Relaxed structures: TaSTe

The amount of N in TaSTe was varied, by putting it in place of one S atom in cells of 24 and 12 atoms. In each cell the atoms and the lattice relaxed.

N substituting for S in TaSTe (P-6m2), 12.5% N, relaxed in PBE+D3(BJ) (GPAW):
{"group": "P3m1", "cell": {"a": 6.704, "c": 13.053}, "sites": [["N", "1a", 0, 0, 0.0767], ["S", "1a", 0, 0, 0.87], ["S", "3d", 0.002, 0.501, 0.1211], ["S", "3d", 0.0034, 0.5017, 0.8859], ["Ta", "1a", 0, 0, 0.5038], ["Ta", "1c", "2/3", "1/3", 0.001], ["Ta", "3d", 0.0134, 0.5067, 0.5008], ["Ta", "3d", 0.1564, 0.3128, 0.0047], ["Te", "1c", "2/3", "1/3", 0.3514], ["Te", "1c", "2/3", "1/3", 0.6512], ["Te", "3d", 0.1655, 0.331, 0.3451], ["Te", "3d", 0.1676, 0.3352, 0.6578]]}

N substituting for S in TaSTe (P-6m2), 25% N, relaxed in PBE+D3(BJ) (GPAW):
12
Lattice="3.3086 0 0 -1.6543 2.8653 0 0 0 25.6923" pbc="T T T"
Ta 1.654 0.955 0.423
N 0 1.91 1.274
Te 1.654 0.955 4.176
Ta 0 1.91 6.215
Te 1.654 0.955 8.275
S 0 1.91 11.234
Ta 1.654 0.955 12.8
S 0 1.91 14.366
Te 1.654 0.955 17.329
Ta 0 1.91 19.384
Te 1.654 0.955 21.439
S 0 1.91 24.394
